Trigonal Cs4WTeO6 from first principles

The starting structure is that of Cs2TeO3 (P321), with half of the Te replaced by W in one ordered arrangement.

Method
LDA: plane-wave DFT (VASP), gave the structure
B3LYP: hybrid DFT (VASP), at the LDA geometry
PET-OMAD-S: machine-learned potential, relaxed for itself
TPSS: meta-GGA DFT (VASP), at the LDA geometry

Computing times, on virtual CPUs of a shared server
Method | k-points | One run
LDA (VASP) | 4×4×3 | 2.9 min on 1 CPU
TPSS (VASP) | 4×4×3 | 8.8 min on 1 CPU
B3LYP (VASP) | 2×2×2 | 6.9 min on 2 CPUs
PET-OMAD-S | n/a | under 1 s on 1 CPU
One run is the wall time to compute the 12-atom cell from scratch, at fixed geometry with those k-points, plus any analysis of its bands, orbitals and charges, which differs between methods.

Spin-orbit coupling is left out of the properties listed below, though the crystal holds Te and W.

Properties
Band gap (eV): LDA gives 2.13, B3LYP gives 3.86, TPSS gives 2.45
Formation energy (eV/atom): LDA gives −1.881
Volume per atom (Å³): LDA gives 24.98, PET-OMAD-S gives 26.89
Mean static permittivity: LDA gives 7.5
Bulk modulus (GPa): LDA gives 27
Mean electronic permittivity: LDA gives 3.36
Shear modulus (GPa): LDA gives 5
Debye temperature from elasticity (K): LDA gives 118

In LDA the gap is nearly direct; the valence edge is mainly W d and W s; the conduction edge is mainly W d and O p.

Stability
At 0 K, LDA finds no imaginary vibration at the zone centre, though PET-OMAD-S finds a vibration that is very soft or unstable.

Structure
The crystal is trigonal (P3). Its primitive cell in extended XYZ format, in Å:
12
Lattice="5.7541 3.3221 0 -5.7541 3.3221 0 0 0 7.8392" pbc="T T T"
O 0.239 2.747 5.993
O -1.005 5.334 2.16
O -4.117 3.107 2.16
O -0.633 1.525 2.16
O 3.255 2.155 5.993
O 2.26 5.064 5.993
Te 0 0 1.283
Cs -1.918 3.322 0.106
Cs 0 0 4.926
Cs 1.918 3.322 2.262
Cs -1.918 3.322 3.972
W 1.918 3.322 6.105

Te has 3 O at 1.87 Å; W has 3 O at 1.78 Å.